Triclinic K3MnF6 from first principles

The starting structure is Materials Project mp-1111694.

VASP relaxed the atoms and the lattice in PBE+U, with PBE PAW potentials (F, K_sv, Mn_pv), a 520 eV cutoff, Gaussian smearing of 0.05 eV, U = 3.9 eV on Mn d and 5×5×5 k-points along the computed cell's own vectors. r2SCAN was run once at that geometry, with no U, from the same starting spins. The spins are collinear and spin–orbit coupling is left out, so no moment has an orbital part. An atom's moment is the part within a sphere round it, so the atoms' moments needn't add up to the cell's. In a test, such moments on V to Ni lay typically 0.2 to 0.4 μB from measured ordered moments. In a test, a search of spin orders like the one below ended with antiparallel spins for three in four known antiferromagnets, and with parallel ones for seven in eight ferromagnets.

Computing times, on virtual CPUs of a shared Intel Xeon server
Method | k-points | Work | Runs | Total CPU time
PBE+U (VASP) | 5×5×5 | 1 cell of 10 atoms, relaxed | 47 | 16 h
r2SCAN (VASP) | 5×5×5 | 1 cell of 10 atoms, fixed geometry | 1 | 62 min
A total includes any relaxation, mostly from another method's geometry, and further runs for band edges, spin states, other properties or references, whose cells and meshes can differ.

The PBE+U formation energy is against the pure elements, each relaxed by the same method but with no U on Mn. It includes the fitted corrections of Wang et al. (2021) that the Materials Project uses: −0.462 eV for each F and −1.668 eV for each Mn. In a test on known compounds, such values lay typically 0.05 eV per atom from measured enthalpies, and over 0.18 in one case of ten. It doesn't show whether the crystal is stable against other compounds.

Net spin moment of the 10-atom cell: PBE+U gives 4.00 μB, r2SCAN gives 4.00 μB
Formation energy: PBE+U gives −2.997 eV/atom
Volume: PBE+U gives 17.43 Å³ per atom

In PBE+U the state given has parallel spins, and a gap at the computed k-points. Its spins started with sizes of 5 μB on Mn. The crystal was first relaxed from a start with parallel spins, and two other patterns of signs were then tried at that geometry. The first state was taken further. The nearest other had antiparallel spins that cancel, and lay 2 meV per atom of Mn above it. So small a difference leaves the true order open. While the symmetry was kept, the lowest of these states had partly filled d levels and no gap. So it was relaxed again with no symmetry, which lets the d orbitals fill otherwise. That lowered it by 72 meV per atom, and gave the structure and values here. The orders weren't compared again. Any distortions of under 0.02 Å were then averaged out. The crystal started in the space group Fm-3m and ended in P-1. That change may belong to this one state at 0 K, and need not be seen in a sample.

The crystal is triclinic (P-1). Its 10-atom cell in POSCAR format:
K3MnF6
1.0
0.061 4.6172 4.2957
4.4487 -0.0399 4.3966
4.3406 4.61 0.0682
F K Mn
6 3 1
Direct
0.2796 0.1382 0.7164
0.1648 0.6996 0.8953
0.7133 0.8645 0.2843
0.1952 0.8262 0.2545
0.7976 0.1765 0.7462
0.828 0.3031 0.1054
0.2443 0.2285 0.2594
0.7486 0.7742 0.7413
0.4964 0.5013 0.5003
0.9964 0.0013 0.0003

Spin moments in μB, in the same order of atoms:
PBE+U: −0.01 0.00 −0.01 0.05 0.05 0.00 0.00 0.00 0.00 3.82
r2SCAN: 0.01 0.01 0.01 0.06 0.06 0.01 0.00 0.00 0.00 3.74